Relaxed structures: CoAlF6

Films of CoAlF6 with (10-10) faces were cut to different thicknesses. Each has the bulk's composition, and bare surfaces. The in-plane lattice was held at the bulk's, and all atoms relaxed.

CoAlF6 (R-3), spin-polarized, relaxed in r2SCAN:
{"group": "R-3", "cell": {"a": 4.922, "c": 12.886}, "sites": [["Al", "3b", 0, 0, 0.5], ["Co", "3a", 0, 0, 0], ["F", "18f", 0.0108, 0.6131, 0.2476]]}

The (10-10) surface of CoAlF6 (R-3), 4.3 Å film, spin-polarized, relaxed in r2SCAN:
24
Lattice="12.8825 0 0 0 4.9215 0 0 0 16.4937" pbc="T T F"
F 8.216 1.684 5.747
F 1.588 3.364 5.982
F 4.033 3.772 6.842
F 10.797 1.276 6.979
F 9.857 3.785 7.131
Co 9.014 2.077 7.199
F 3.283 1.414 7.33
Al 2.346 2.876 7.348
F 5.985 0.926 7.792
F 12.327 4.126 7.879
Co 4.294 0 8.247
Al 10.735 0 8.247
F 7.559 2.838 8.233
F 1.029 2.084 8.261
F 9.144 0.795 8.615
F 2.603 3.996 8.702
Al 6.243 2.046 9.146
F 5.305 3.507 9.164
Co 12.457 2.844 9.295
F 11.614 1.136 9.363
F 10.674 3.645 9.514
F 4.556 1.149 9.651
F 7 1.558 10.511
F 0.372 3.237 10.747

The (10-10) surface of CoAlF6 (R-3), 4.3 Å film, spin-polarized, relaxed in PBEsol:
24
Lattice="12.9004 0 0 0 4.9816 0 0 0 16.4937" pbc="T T F"
F 8.471 1.806 5.568
F 1.481 3.248 6.002
F 4.57 4.062 6.782
F 10.993 1.335 7.038
F 10.089 3.867 6.97
Co 9.217 2.166 7.057
F 3.164 1.362 7.227
Al 2.061 2.644 7.41
F 5.955 1.168 7.973
F 7.813 3.04 8.108
F 12.395 4.198 8.101
Co 4.3 0 8.247
Al 10.75 0 8.247
F 9.106 0.783 8.392
F 0.787 1.941 8.386
F 2.645 3.813 8.521
Al 6.539 2.337 9.084
F 5.436 3.619 9.267
Co 12.284 2.815 9.437
F 11.412 1.114 9.524
F 10.508 3.647 9.455
F 4.03 0.92 9.712
F 7.119 1.734 10.491
F 0.129 3.175 10.926

The (10-10) surface of CoAlF6 (R-3), 7.2 Å film, spin-polarized, relaxed in r2SCAN:
40
Lattice="12.8825 0 0 0 4.9215 0 0 0 19.3695" pbc="T T F"
F 1.777 2.982 5.617
F 8.131 1.601 5.766
F 3.175 0.907 6.932
F 5.406 4.383 6.889
Al 2.238 2.318 7.028
F 11.695 0.601 7.09
Co 8.726 2.53 7.06
F 9.672 4.064 7.168
F 3.182 3.344 8.005
F 0.971 1.889 8.092
F 7.391 3.047 8.239
Co 4.419 4.884 8.217
F 9.62 1.475 8.292
Al 10.786 0.069 8.398
F 5.338 1.626 8.557
F 11.697 3.404 8.623
F 3.197 0.533 9.634
F 5.438 3.939 9.582
F 11.763 0.896 9.658
Co 0 2.461 9.685
Al 6.441 2.461 9.685
F 1.12 4.025 9.712
F 9.685 4.389 9.736
F 7.444 0.982 9.787
F 1.186 1.517 10.746
F 7.545 3.295 10.813
Al 2.096 4.853 10.971
F 5.492 1.875 11.13
F 3.263 3.446 11.078
Co 8.464 0.038 11.152
F 11.912 3.033 11.278
F 9.701 1.578 11.364
F 3.211 0.858 12.202
Co 4.156 2.391 12.309
Al 10.644 2.603 12.341
F 1.188 4.321 12.279
F 9.708 4.014 12.438
F 7.477 0.539 12.48
F 4.752 3.321 13.604
F 11.106 1.939 13.753

The (10-10) surface of CoAlF6 (R-3), 7.2 Å film, spin-polarized, relaxed in PBEsol:
40
Lattice="12.9004 0 0 0 4.9816 0 0 0 19.3695" pbc="T T F"
F 1.832 2.982 5.55
F 8.133 1.698 5.689
F 3.172 0.922 6.943
F 5.401 4.482 6.885
F 11.706 0.581 7.018
Al 2.241 2.352 7
Co 8.748 2.564 7.026
F 9.666 4.114 7.141
F 0.948 1.951 8.049
F 3.187 3.394 7.977
F 9.625 1.477 8.239
F 7.37 3.03 8.194
Co 4.406 4.944 8.226
Al 10.815 0.067 8.353
F 5.317 1.623 8.596
F 11.699 3.479 8.611
F 3.198 0.491 9.645
F 11.787 0.944 9.602
F 5.446 3.977 9.555
Co 0 2.491 9.685
Al 6.45 2.491 9.685
F 9.703 4.49 9.724
F 7.454 1.004 9.814
F 1.114 4.038 9.767
F 1.201 1.503 10.758
F 7.583 3.359 10.773
Al 2.085 4.914 11.017
Co 8.494 0.037 11.143
F 3.276 3.504 11.13
F 5.53 1.952 11.175
F 11.952 3.031 11.321
F 9.714 1.587 11.393
F 3.234 0.868 12.229
Co 4.153 2.418 12.344
Al 10.66 2.629 12.369
F 9.728 4.06 12.426
F 1.195 4.401 12.351
F 7.499 0.499 12.485
F 4.768 3.283 13.681
F 11.069 1.999 13.82
